Relaxed structures: CuAlCr4S8

Biaxial strain was applied to CuAlCr4S8 in the (111) plane. Positive strain is tensile. The atoms and the rest of the lattice relaxed, so that the only stress is the imposed one.

CuAlCr4S8 (F-43m), -1% biaxial strain in the (111) plane, spin-polarized, relaxed in PBE (VASP):
{"group": "R3m", "cell": {"a": 6.973, "c": 17.387}, "sites": [["Al", "3a", 0, 0, 0.5009], ["Cr", "3a", 0, 0, 0.8788], ["Cr", "9b", 0.1713, 0.3425, 0.7071], ["Cu", "3a", 0, 0, 0.2487], ["S", "3a", 0, 0, 0.1162], ["S", "3a", 0, 0, 0.6328], ["S", "9b", 0.0226, 0.5113, 0.6279], ["S", "9b", 0.1775, 0.3549, 0.4559]]}

CuAlCr4S8 (F-43m), -0.5% biaxial strain in the (111) plane, spin-polarized, relaxed in PBE (VASP):
{"group": "R3m", "cell": {"a": 7.009, "c": 17.32}, "sites": [["Al", "3a", 0, 0, 0.5004], ["Cr", "3a", 0, 0, 0.8787], ["Cr", "9b", 0.1714, 0.3428, 0.7071], ["Cu", "3a", 0, 0, 0.2495], ["S", "3a", 0, 0, 0.1162], ["S", "3a", 0, 0, 0.6328], ["S", "9b", 0.0231, 0.5115, 0.6279], ["S", "9b", 0.1774, 0.3547, 0.4558]]}

CuAlCr4S8 (F-43m), +0.5% biaxial strain in the (111) plane, spin-polarized, relaxed in PBE (VASP):
{"group": "R3m", "cell": {"a": 7.079, "c": 17.192}, "sites": [["Al", "3a", 0, 0, 0.4996], ["Cr", "3a", 0, 0, 0.8786], ["Cr", "9b", 0.1716, 0.3432, 0.7071], ["Cu", "3a", 0, 0, 0.2506], ["S", "3a", 0, 0, 0.1162], ["S", "3a", 0, 0, 0.633], ["S", "9b", 0.024, 0.512, 0.628], ["S", "9b", 0.1772, 0.3545, 0.4556]]}

CuAlCr4S8 (F-43m), +1% biaxial strain in the (111) plane, spin-polarized, relaxed in PBE (VASP):
{"group": "R3m", "cell": {"a": 7.114, "c": 17.125}, "sites": [["Al", "3a", 0, 0, 0.4992], ["Cr", "3a", 0, 0, 0.8785], ["Cr", "9b", 0.1717, 0.3435, 0.7072], ["Cu", "3a", 0, 0, 0.2512], ["S", "3a", 0, 0, 0.1162], ["S", "3a", 0, 0, 0.6332], ["S", "9b", 0.0244, 0.5122, 0.628], ["S", "9b", 0.1771, 0.3542, 0.4554]]}

CuAlCr4S8 (F-43m), +1% biaxial strain in the (111) plane, other dimensions held, spin-polarized, relaxed in PBE (VASP):
{"group": "R3m", "cell": {"a": 7.114, "c": 17.254}, "sites": [["Al", "3a", 0, 0, 0.4996], ["Cr", "3a", 0, 0, 0.8786], ["Cr", "9b", 0.1717, 0.3435, 0.7071], ["Cu", "3a", 0, 0, 0.2506], ["S", "3a", 0, 0, 0.1159], ["S", "3a", 0, 0, 0.6331], ["S", "9b", 0.0247, 0.5124, 0.6281], ["S", "9b", 0.1772, 0.3545, 0.4555]]}
